Relaxed structures: SnCuO2

Sheets with different numbers of (001) layers were taken from layered SnCuO2, stacked as in the bulk. Indices refer to the conventional cell of the ordered crystal (P4mm). Each sheet stands free in vacuum, and its atoms and in-plane lattice relaxed.

A sheet of SnCuO2 (P4mm), 2 layers, relaxed in rVV10:
8
Lattice="3.8502 0 0 0 3.8502 0 0 0 18.9036" pbc="T T F"
Cu 1.925 1.925 6.439
O 1.925 0 6.805
O 0 1.925 6.805
Sn 0 0 8.018
Cu 1.925 1.925 10.867
O 1.925 0 11.254
O 0 1.925 11.254
Sn 0 0 12.456

A sheet of SnCuO2 (P4mm), 4 layers, relaxed in rVV10:
16
Lattice="3.8564 0 0 0 3.8564 0 0 0 27.5531" pbc="T T F"
Cu 1.928 1.928 6.409
O 1.928 0 6.771
O 0 1.928 6.771
Sn 0 0 7.986
Cu 1.928 1.928 10.791
O 1.928 0 11.159
O 0 1.928 11.159
Sn 0 0 12.377
Cu 1.928 1.928 15.161
O 1.928 0 15.532
O 0 1.928 15.532
Sn 0 0 16.747
Cu 1.928 1.928 19.564
O 1.928 0 19.945
O 0 1.928 19.945
Sn 0 0 21.145
